Trigonal Ti2Si4C5 from first principles

This crystal was modelled from Zr2Si4C5 (R-3m; itself made from Al4Hf2C5 by substitution) by replacing Zr by Ti.

Structure relaxed by rVV10 in a DFT program.

Computing times, on virtual CPUs of a shared Intel Xeon (Granite Rapids) server
Method | k-points | One run
rVV10 | 12×12×12 | 2.1 min on 1 CPU
r2SCAN | 12×12×12 | 2.4 min on 2 CPUs
One run is the wall time to compute the 11-atom cell from scratch, at fixed geometry with those k-points, plus any analysis of its bands, orbitals and charges, which differs between methods.

A machine-learned potential finds that this structure, once disturbed, distorts and gains at least 151 meV per atom. The density of states is a broadened average over interpolated bands, and can be 20% or more from the value at the Fermi level itself. The formation energy's elemental references include diamond-cubic C. The geometry comes from the rVV10 functional, which tends to make lattice constants too large, by up to about 3%.

The crystal is trigonal (R-3m). Its primitive cell in extended XYZ format, in Å:
11
Lattice="-1.5326 2.6546 0 1.5326 2.6546 0 1.5326 -0.8849 -14.9019" pbc="T T T"
C 0 1.77 -2.788
C 1.533 2.655 -12.114
C 0 0 0
C 0 1.77 -9.506
C 1.533 2.655 -5.395
Si 1.533 2.655 -3.509
Si 0 1.77 -6.113
Si 1.533 2.655 -8.789
Si 0 1.77 -11.393
Ti 1.533 0.885 -13.733
Ti 0 3.539 -1.169

Property | rVV10
Formation energy (eV/atom) | −0.213
Volume per atom (Å³) | 11.02
Density of states within 0.4 eV of E_F (states/eV per atom) | 0.24

It has no band gap in rVV10.